Relaxed structures: TaW2Mo

In TaW2Mo, every Mo atom was replaced by Ti, Nb or Ru. Each began in the structure of TaW2Mo, and the atoms and the lattice relaxed within its symmetry.

TaW2Mo (Pm), relaxed in PBEsol (our DFT code):
{"group": "Pm", "cell": {"a": 2.758, "b": 4.475, "c": 5.266, "beta": 100.1}, "sites": [["Mo", "1b", 0.2499, 0.5, 0.75], ["Ta", "1a", 0.0003, 0, 0.0001], ["W", "1a", 0.4945, 0, 0.5001], ["W", "1b", 0.7418, 0.5, 0.2529]]}

TaW2Mo (Pm), relaxed in optB86b-vdW (VASP):
{"group": "Pm", "cell": {"a": 2.769, "b": 4.492, "c": 5.289, "beta": 100.08}, "sites": [["Mo", "1b", 0.2503, 0.5, 0.75], ["Ta", "1a", 0.0003, 0, 0], ["W", "1a", 0.4948, 0, 0.4999], ["W", "1b", 0.7411, 0.5, 0.2531]]}

TaW2Mo (Pm), relaxed in r2SCAN+SOC (our DFT code):
{"group": "Pm", "cell": {"a": 2.774, "b": 4.499, "c": 5.294, "beta": 100.08}, "sites": [["Mo", "1b", 0.2506, 0.5, 0.75], ["Ta", "1a", 0.0014, 0, 0.0002], ["W", "1a", 0.4937, 0, 0.4999], ["W", "1b", 0.7408, 0.5, 0.253]]}

TaW2Mo (Pm), relaxed in HSE06 (our DFT code):
{"group": "Pm", "cell": {"a": 2.771, "b": 4.486, "c": 5.278, "beta": 100.0}, "sites": [["Mo", "1b", 0.2506, 0.5, 0.7498], ["Ta", "1a", 0.0016, 0, 0.9999], ["W", "1a", 0.4937, 0, 0.5002], ["W", "1b", 0.7407, 0.5, 0.2532]]}

TaW2Mo (Pm), relaxed in HSE12s (our DFT code):
{"group": "Pm", "cell": {"a": 2.772, "b": 4.478, "c": 5.269, "beta": 100.02}, "sites": [["Mo", "1b", 0.2509, 0.5, 0.7497], ["Ta", "1a", 0.002, 0, 0.9998], ["W", "1a", 0.4934, 0, 0.5002], ["W", "1b", 0.7402, 0.5, 0.2533]]}

TaW2Ti (Pm), relaxed in PBEsol (our DFT code):
{"group": "Pm", "cell": {"a": 2.77, "b": 4.503, "c": 5.259, "beta": 100.59}, "sites": [["Ta", "1a", 0.9852, 0, 0.9991], ["Ti", "1b", 0.2569, 0.5, 0.749], ["W", "1a", 0.5057, 0, 0.4987], ["W", "1b", 0.7386, 0.5, 0.2562]]}

TaW2Ti (Pm), relaxed in optB86b-vdW (VASP):
{"group": "Pm", "cell": {"a": 2.784, "b": 4.518, "c": 5.28, "beta": 100.61}, "sites": [["Ta", "1a", 0.9844, 0, 0.9989], ["Ti", "1b", 0.2578, 0.5, 0.749], ["W", "1a", 0.5063, 0, 0.4986], ["W", "1b", 0.738, 0.5, 0.2566]]}

TaW2Ti (Pm), relaxed in r2SCAN+SOC (our DFT code):
{"group": "Pm", "cell": {"a": 2.792, "b": 4.531, "c": 5.295, "beta": 100.61}, "sites": [["Ta", "1a", 0.9823, 0, 0.9993], ["Ti", "1b", 0.2593, 0.5, 0.7494], ["W", "1a", 0.5077, 0, 0.4979], ["W", "1b", 0.7372, 0.5, 0.2565]]}

TaW2Ti (Pm), relaxed in HSE06 (our DFT code):
{"group": "Pm", "cell": {"a": 2.796, "b": 4.526, "c": 5.287, "beta": 100.79}, "sites": [["Ta", "1a", 0.9767, 0, 0.9991], ["Ti", "1b", 0.2625, 0.5, 0.7491], ["W", "1a", 0.5119, 0, 0.498], ["W", "1b", 0.7354, 0.5, 0.2568]]}

TaW2Ti (Pm), relaxed in HSE12s (our DFT code):
{"group": "Pm", "cell": {"a": 2.793, "b": 4.526, "c": 5.282, "beta": 100.79}, "sites": [["Ta", "1a", 0.9762, 0, 0.9992], ["Ti", "1b", 0.2623, 0.5, 0.749], ["W", "1a", 0.5127, 0, 0.4979], ["W", "1b", 0.7353, 0.5, 0.257]]}

TaW2Nb (Pm), relaxed in r2SCAN (our DFT code):
{"group": "Pm", "cell": {"a": 2.812, "b": 4.54, "c": 5.345, "beta": 100.36}, "sites": [["Nb", "1b", 0.252, 0.5, 0.7487], ["Ta", "1a", 0.995, 0, 0.0032], ["W", "1a", 0.4979, 0, 0.4971], ["W", "1b", 0.7416, 0.5, 0.2541]]}

TaW2Nb (Pm), relaxed in optB86b-vdW (VASP):
{"group": "Pm", "cell": {"a": 2.801, "b": 4.541, "c": 5.345, "beta": 100.24}, "sites": [["Nb", "1b", 0.2509, 0.5, 0.7485], ["Ta", "1a", 0.9954, 0, 0.0034], ["W", "1a", 0.4978, 0, 0.497], ["W", "1b", 0.7424, 0.5, 0.2542]]}

TaW2Nb (Pm), relaxed in r2SCAN+SOC (our DFT code):
{"group": "Pm", "cell": {"a": 2.803, "b": 4.549, "c": 5.348, "beta": 100.28}, "sites": [["Nb", "1b", 0.2518, 0.5, 0.7487], ["Ta", "1a", 0.9958, 0, 0.0032], ["W", "1a", 0.4973, 0, 0.497], ["W", "1b", 0.7417, 0.5, 0.2542]]}

TaW2Nb (Pm), relaxed in HSE06 (our DFT code):
{"group": "Pm", "cell": {"a": 2.815, "b": 4.536, "c": 5.314, "beta": 100.45}, "sites": [["Nb", "1b", 0.2533, 0.5, 0.7488], ["Ta", "1a", 0.9948, 0, 0.0026], ["W", "1a", 0.4979, 0, 0.4975], ["W", "1b", 0.7405, 0.5, 0.2542]]}

TaW2Nb (Pm), relaxed in HSE12s (our DFT code):
{"group": "Pm", "cell": {"a": 2.816, "b": 4.534, "c": 5.308, "beta": 100.53}, "sites": [["Nb", "1b", 0.254, 0.5, 0.7489], ["Ta", "1a", 0.9942, 0, 0.0026], ["W", "1a", 0.4984, 0, 0.4974], ["W", "1b", 0.7399, 0.5, 0.2543]]}

TaW2Ru (Pm), relaxed in PBEsol (our DFT code):
{"group": "Pm", "cell": {"a": 2.768, "b": 4.408, "c": 5.189, "beta": 100.22}, "sites": [["Ru", "1b", 0.2441, 0.5, 0.7541], ["Ta", "1a", 0.9928, 0, 0.997], ["W", "1a", 0.5065, 0, 0.4945], ["W", "1b", 0.7431, 0.5, 0.2575]]}

TaW2Ru (Pm), relaxed in optB86b-vdW (VASP):
{"group": "Pm", "cell": {"a": 2.78, "b": 4.424, "c": 5.213, "beta": 100.23}, "sites": [["Ru", "1b", 0.2438, 0.5, 0.7545], ["Ta", "1a", 0.993, 0, 0.9965], ["W", "1a", 0.5075, 0, 0.4937], ["W", "1b", 0.7423, 0.5, 0.2584]]}

TaW2Ru (Pm), relaxed in r2SCAN+SOC (our DFT code):
{"group": "Pm", "cell": {"a": 2.784, "b": 4.426, "c": 5.217, "beta": 100.24}, "sites": [["Ru", "1b", 0.2439, 0.5, 0.7547], ["Ta", "1a", 0.9945, 0, 0.9963], ["W", "1a", 0.5061, 0, 0.4939], ["W", "1b", 0.742, 0.5, 0.2581]]}

TaW2Ru (Pm), relaxed in HSE06 (our DFT code):
{"group": "Pm", "cell": {"a": 2.781, "b": 4.412, "c": 5.204, "beta": 100.38}, "sites": [["Ru", "1b", 0.2459, 0.5, 0.7541], ["Ta", "1a", 0.9943, 0, 0.9967], ["W", "1a", 0.5059, 0, 0.4939], ["W", "1b", 0.7404, 0.5, 0.2584]]}

TaW2Ru (Pm), relaxed in HSE12s (our DFT code):
{"group": "Pm", "cell": {"a": 2.778, "b": 4.403, "c": 5.195, "beta": 100.37}, "sites": [["Ru", "1b", 0.2462, 0.5, 0.754], ["Ta", "1a", 0.9953, 0, 0.9964], ["W", "1a", 0.5051, 0, 0.494], ["W", "1b", 0.7399, 0.5, 0.2587]]}

TaW2Nb (Pm), held on the lattice of TaW2Mo, relaxed in r2SCAN (our DFT code):
{"group": "Pm", "cell": {"a": 2.772, "b": 4.501, "c": 5.295, "beta": 100.13}, "sites": [["Nb", "1b", 0.2509, 0.5, 0.7489], ["Ta", "1a", 0.9961, 0, 0.0028], ["W", "1a", 0.497, 0, 0.4974], ["W", "1b", 0.7425, 0.5, 0.2539]]}

TaW2Nb (Pm), held on the lattice of TaW2Mo, relaxed in PBEsol (our DFT code):
{"group": "Pm", "cell": {"a": 2.758, "b": 4.475, "c": 5.266, "beta": 100.1}, "sites": [["Nb", "1b", 0.2496, 0.5, 0.7489], ["Ta", "1a", 0.9969, 0, 0.0026], ["W", "1a", 0.4963, 0, 0.4978], ["W", "1b", 0.7437, 0.5, 0.2538]]}

TaW2Nb (Pm), held on the lattice of TaW2Mo, relaxed in optB86b-vdW (VASP):
{"group": "Pm", "cell": {"a": 2.769, "b": 4.492, "c": 5.289, "beta": 100.08}, "sites": [["Nb", "1b", 0.2501, 0.5, 0.7488], ["Ta", "1a", 0.9962, 0, 0.003], ["W", "1a", 0.497, 0, 0.4973], ["W", "1b", 0.7431, 0.5, 0.254]]}

TaW2Nb (Pm), held on the lattice of TaW2Mo, relaxed in r2SCAN+SOC (our DFT code):
{"group": "Pm", "cell": {"a": 2.774, "b": 4.499, "c": 5.294, "beta": 100.08}, "sites": [["Nb", "1b", 0.2507, 0.5, 0.7489], ["Ta", "1a", 0.9968, 0, 0.0029], ["W", "1a", 0.4964, 0, 0.4973], ["W", "1b", 0.7426, 0.5, 0.254]]}

TaW2Nb (Pm), held on the lattice of TaW2Mo, relaxed in HSE06 (our DFT code):
{"group": "Pm", "cell": {"a": 2.771, "b": 4.486, "c": 5.278, "beta": 100.0}, "sites": [["Nb", "1b", 0.252, 0.5, 0.7489], ["Ta", "1a", 0.9961, 0, 0.0024], ["W", "1a", 0.4968, 0, 0.4977], ["W", "1b", 0.7415, 0.5, 0.2541]]}

TaW2Nb (Pm), held on the lattice of TaW2Mo, relaxed in HSE12s (our DFT code):
{"group": "Pm", "cell": {"a": 2.771, "b": 4.478, "c": 5.269, "beta": 100.02}, "sites": [["Nb", "1b", 0.2525, 0.5, 0.7489], ["Ta", "1a", 0.9958, 0, 0.0024], ["W", "1a", 0.4972, 0, 0.4976], ["W", "1b", 0.7411, 0.5, 0.2542]]}
